Crystal record: Ni5Zn4Ga (P4/m)

The starting structure is that of NiZn (Pm-3m), with 1/5 of the Zn replaced by Ga in one ordered arrangement.

Method
VASP relaxed the cell in PBE, with PBE PAW potentials (Ni, Zn, Ga_d), a 450 eV cutoff, Gaussian smearing of 0.1 eV. A copy was also relaxed with the machine-learned potential PET-OMat-S and r2SCAN (our DFT code).

Computing times, on virtual CPUs of a shared Intel Xeon (Granite Rapids) server
Method | k-points | One run
PBE (VASP) | 5×5×11 | not given
r2SCAN (our DFT code) | 5×5×11 | 71 s on 1 CPU
PET-OMat-S | n/a | under 1 s on 1 CPU
One run is the wall time to compute the 10-atom cell from scratch, at fixed geometry with those k-points, plus any analysis of its bands, orbitals and charges, which differs between methods.

A machine-learned potential finds that this structure, once disturbed, distorts and gains at least 10 meV per atom. The density of states is a broadened average over interpolated bands, and can be 20% or more from the value at the Fermi level itself. The properties listed below are for a state with no moment on Ni.

Structure
The crystal is tetragonal (P4/m). Its primitive cell in extended XYZ format, in Å:
10
Lattice="0 4.6828 -4.6828 0 4.6828 4.6828 2.7774 0 0" pbc="T T T"
Ni 0 0 0
Ni 0 5.584 -1.844
Ni 0 6.527 0.901
Ni 0 2.838 -0.901
Ni 0 3.782 1.844
Zn 1.389 3.715 -2.83
Zn 1.389 5.651 2.83
Zn 1.389 1.853 0.968
Zn 1.389 7.513 -0.968
Ga 1.389 4.683 0

Stability
At 0 K, PBE in our DFT code finds no imaginary vibration at the zone centre, though PET-OMat-S finds it unstable against strain.

Properties
Property | Method and value
Formation energy (eV/atom) | PBE gives −0.275, PET-OMat-S gives −0.276, r2SCAN gives −0.275
Volume per atom (Å³) | PBE gives 12.18, PET-OMat-S gives 12.09, r2SCAN gives 11.64
Density of states at E_F (states/eV per atom) | PBE gives 0.53, r2SCAN gives 0.49
Highest phonon at Γ (cm⁻¹) | PET-OMat-S gives 245

It has no band gap in PBE, and the states at the Fermi level are mainly Ni d.